Relaxed structures: HfTiPd6

In HfTiPd6, every Ti atom was replaced by Al, Fe, Zn or Zr. Each began in the structure of HfTiPd6, and the atoms and the lattice relaxed within its symmetry.

HfTiPd6 (P4/mmm), relaxed in r2SCAN:
{"group": "P4/mmm", "cell": {"a": 3.941, "c": 15.729}, "sites": [["Hf", "2g", 0, 0, 0.1285], ["Pd", "2e", 0, 0.5, 0.5], ["Pd", "2f", 0, 0.5, 0], ["Pd", "2h", 0.5, 0.5, 0.1274], ["Pd", "2h", 0.5, 0.5, 0.3775], ["Pd", "4i", 0, 0.5, 0.2551], ["Ti", "2g", 0, 0, 0.3787]]}

HfTiPd6 (P4/mmm), relaxed in PBEsol:
{"group": "P4/mmm", "cell": {"a": 3.915, "c": 15.628}, "sites": [["Hf", "2g", 0, 0, 0.1284], ["Pd", "2e", 0, 0.5, 0.5], ["Pd", "2f", 0, 0.5, 0], ["Pd", "2h", 0.5, 0.5, 0.1275], ["Pd", "2h", 0.5, 0.5, 0.3776], ["Pd", "4i", 0, 0.5, 0.2553], ["Ti", "2g", 0, 0, 0.3786]]}

HfAlPd6 (P4/mmm), relaxed in PBEsol:
{"group": "P4/mmm", "cell": {"a": 3.919, "c": 15.513}, "sites": [["Al", "2g", 0, 0, 0.3821], ["Hf", "2g", 0, 0, 0.1313], ["Pd", "2e", 0, 0.5, 0.5], ["Pd", "2f", 0, 0.5, 0], ["Pd", "2h", 0.5, 0.5, 0.1274], ["Pd", "2h", 0.5, 0.5, 0.3783], ["Pd", "4i", 0, 0.5, 0.2559]]}

HfFePd6 (P4/mmm), spin-polarized, not the ground state, relaxed in PBEsol:
{"group": "P4/mmm", "cell": {"a": 3.908, "c": 15.493}, "sites": [["Fe", "2g", 0, 0, 0.3809], ["Hf", "2g", 0, 0, 0.131], ["Pd", "2e", 0, 0.5, 0.5], ["Pd", "2f", 0, 0.5, 0], ["Pd", "2h", 0.5, 0.5, 0.1281], ["Pd", "2h", 0.5, 0.5, 0.3786], ["Pd", "4i", 0, 0.5, 0.2569]]}

HfZnPd6 (P4/mmm), relaxed in PBEsol:
{"group": "P4/mmm", "cell": {"a": 3.924, "c": 15.47}, "sites": [["Hf", "2g", 0, 0, 0.1318], ["Pd", "2e", 0, 0.5, 0.5], ["Pd", "2f", 0, 0.5, 0], ["Pd", "2h", 0.5, 0.5, 0.1273], ["Pd", "2h", 0.5, 0.5, 0.3775], ["Pd", "4i", 0, 0.5, 0.2556], ["Zn", "2g", 0, 0, 0.3816]]}

HfZrPd6 (P4/mmm), relaxed in PBEsol:
{"group": "P4/mmm", "cell": {"a": 3.962, "c": 15.854}, "sites": [["Hf", "2g", 0, 0, 0.1247], ["Pd", "2e", 0, 0.5, 0.5], ["Pd", "2f", 0, 0.5, 0], ["Pd", "2h", 0.5, 0.5, 0.1244], ["Pd", "2h", 0.5, 0.5, 0.3744], ["Pd", "4i", 0, 0.5, 0.2489], ["Zr", "2g", 0, 0, 0.3747]]}

HfFePd6 (P4/mmm), held on the lattice of HfTiPd6, spin-polarized, relaxed in r2SCAN:
{"group": "P4/mmm", "cell": {"a": 3.941, "c": 15.73}, "sites": [["Fe", "2g", 0, 0, 0.3811], ["Hf", "2g", 0, 0, 0.1309], ["Pd", "2e", 0, 0.5, 0.5], ["Pd", "2f", 0, 0.5, 0], ["Pd", "2h", 0.5, 0.5, 0.1274], ["Pd", "2h", 0.5, 0.5, 0.3778], ["Pd", "4i", 0, 0.5, 0.2558]]}

HfFePd6 (P4/mmm), held on the lattice of HfTiPd6, spin-polarized, relaxed in PBEsol:
{"group": "P4/mmm", "cell": {"a": 3.915, "c": 15.628}, "sites": [["Fe", "2g", 0, 0, 0.3809], ["Hf", "2g", 0, 0, 0.1309], ["Pd", "2e", 0, 0.5, 0.5], ["Pd", "2f", 0, 0.5, 0], ["Pd", "2h", 0.5, 0.5, 0.1279], ["Pd", "2h", 0.5, 0.5, 0.3784], ["Pd", "4i", 0, 0.5, 0.2566]]}
